Relaxed structures: Nb2TiC3

The amount of N in Nb2TiC3 was varied, by putting it in place of one C atom (next to 6 Nb) in cells of 54, 24 and 12 atoms. In each cell the atoms and the lattice relaxed.

N substituting for C (next to 6 Nb) in Nb2TiC3 (P-3m1), 3.7% N, relaxed in PBE (Quantum ESPRESSO):
{"group": "R-3m", "cell": {"a": 9.413, "c": 23.0}, "sites": [["C", "6c", 0, 0, 0.1667], ["C", "18g", 0, 0.3329, 0.5], ["C", "18h", 0.1101, 0.555, 0.7207], ["C", "18h", 0.1109, 0.2219, 0.3872], ["C", "18h", 0.1111, 0.2221, 0.7205], ["N", "3b", 0, 0, 0.5], ["Nb", "18h", 0.108, 0.554, 0.2241], ["Nb", "18h", 0.1107, 0.5553, 0.5564], ["Nb", "18h", 0.1107, 0.5554, 0.8898], ["Ti", "3a", 0, 0, 0], ["Ti", "6c", 0, 0, 0.3334], ["Ti", "18f", 0, 0.3336, 0]]}

N substituting for C (next to 6 Nb) in Nb2TiC3 (P-3m1), 8.33% N, relaxed in PBE (Quantum ESPRESSO):
{"group": "P-3m1", "cell": {"a": 6.273, "c": 7.658}, "sites": [["C", "2d", "1/3", "2/3", 0.1622], ["C", "3f", 0, 0.5, 0.5], ["C", "6i", 0.1664, 0.3327, 0.8382], ["N", "1b", 0, 0, 0.5], ["Nb", "2d", "1/3", "2/3", 0.669], ["Nb", "6i", 0.1683, 0.3366, 0.3288], ["Ti", "1a", 0, 0, 0], ["Ti", "3e", 0, 0.5, 0]]}

N substituting for C (next to 6 Nb) in Nb2TiC3 (P-3m1), 16.7% N, relaxed in PBE (Quantum ESPRESSO):
12
Lattice="3.1312 0 0 -1.5656 2.7117 0 0 0 15.3168" pbc="T T T"
Ti 0 0 0.014
C 1.566 0.904 1.253
Nb 0 1.808 2.504
N 0 0 3.829
Nb 1.566 0.904 5.154
C 0 1.808 6.405
Ti 0 0 7.645
C 1.566 0.904 8.889
Nb 0 1.808 10.181
C 0 0 11.488
Nb 1.566 0.904 12.794
C 0 1.808 14.086
